Relaxed structures: SnSi3

Biaxial strain was applied to SnSi3 in the (0001) plane. Positive strain is tensile. The atoms and the rest of the lattice relaxed, so that the only stress is the imposed one.

SnSi3 (P3m1), -0.75% biaxial strain in the (0001) plane, relaxed in r2SCAN (VASP):
{"group": "P3m1", "cell": {"a": 3.995, "c": 6.703}, "sites": [["Si", "1a", 0, 0, 0.5455], ["Si", "1c", "2/3", "1/3", 0.0844], ["Si", "1c", "2/3", "1/3", 0.4363], ["Sn", "1a", 0, 0, 0.9338]]}

SnSi3 (P3m1), -0.75% biaxial strain in the (0001) plane, relaxed in PBEsol (Quantum ESPRESSO):
{"group": "P3m1", "cell": {"a": 3.983, "c": 6.68}, "sites": [["Si", "1a", 0, 0, 0.545], ["Si", "1c", "2/3", "1/3", 0.0849], ["Si", "1c", "2/3", "1/3", 0.4372], ["Sn", "1a", 0, 0, 0.9329]]}

SnSi3 (P3m1), +0.75% biaxial strain in the (0001) plane, relaxed in r2SCAN (VASP):
{"group": "P3m1", "cell": {"a": 4.056, "c": 6.672}, "sites": [["Si", "1a", 0, 0, 0.5448], ["Si", "1c", "2/3", "1/3", 0.0825], ["Si", "1c", "2/3", "1/3", 0.4369], ["Sn", "1a", 0, 0, 0.9359]]}

SnSi3 (P3m1), +0.75% biaxial strain in the (0001) plane, relaxed in PBEsol (Quantum ESPRESSO):
{"group": "P3m1", "cell": {"a": 4.043, "c": 6.641}, "sites": [["Si", "1a", 0, 0, 0.5439], ["Si", "1c", "2/3", "1/3", 0.0829], ["Si", "1c", "2/3", "1/3", 0.4381], ["Sn", "1a", 0, 0, 0.9351]]}

SnSi3 (P3m1), +1.5% biaxial strain in the (0001) plane, relaxed in r2SCAN (VASP):
{"group": "P3m1", "cell": {"a": 4.086, "c": 6.658}, "sites": [["Si", "1a", 0, 0, 0.5445], ["Si", "1c", "2/3", "1/3", 0.0815], ["Si", "1c", "2/3", "1/3", 0.4371], ["Sn", "1a", 0, 0, 0.9368]]}

SnSi3 (P3m1), +1.5% biaxial strain in the (0001) plane, relaxed in PBEsol (Quantum ESPRESSO):
{"group": "P3m1", "cell": {"a": 4.073, "c": 6.624}, "sites": [["Si", "1a", 0, 0, 0.5436], ["Si", "1c", "2/3", "1/3", 0.0819], ["Si", "1c", "2/3", "1/3", 0.4385], ["Sn", "1a", 0, 0, 0.9361]]}

SnSi3 (P3m1), +1.5% biaxial strain in the (0001) plane, other dimensions held, relaxed in r2SCAN (VASP):
{"group": "P3m1", "cell": {"a": 4.086, "c": 6.687}, "sites": [["Si", "1a", 0, 0, 0.5448], ["Si", "1c", "2/3", "1/3", 0.0818], ["Si", "1c", "2/3", "1/3", 0.4368], ["Sn", "1a", 0, 0, 0.9366]]}

SnSi3 (P3m1), +1.5% biaxial strain in the (0001) plane, other dimensions held, relaxed in PBEsol (Quantum ESPRESSO):
{"group": "P3m1", "cell": {"a": 4.073, "c": 6.659}, "sites": [["Si", "1a", 0, 0, 0.544], ["Si", "1c", "2/3", "1/3", 0.0822], ["Si", "1c", "2/3", "1/3", 0.438], ["Sn", "1a", 0, 0, 0.9358]]}
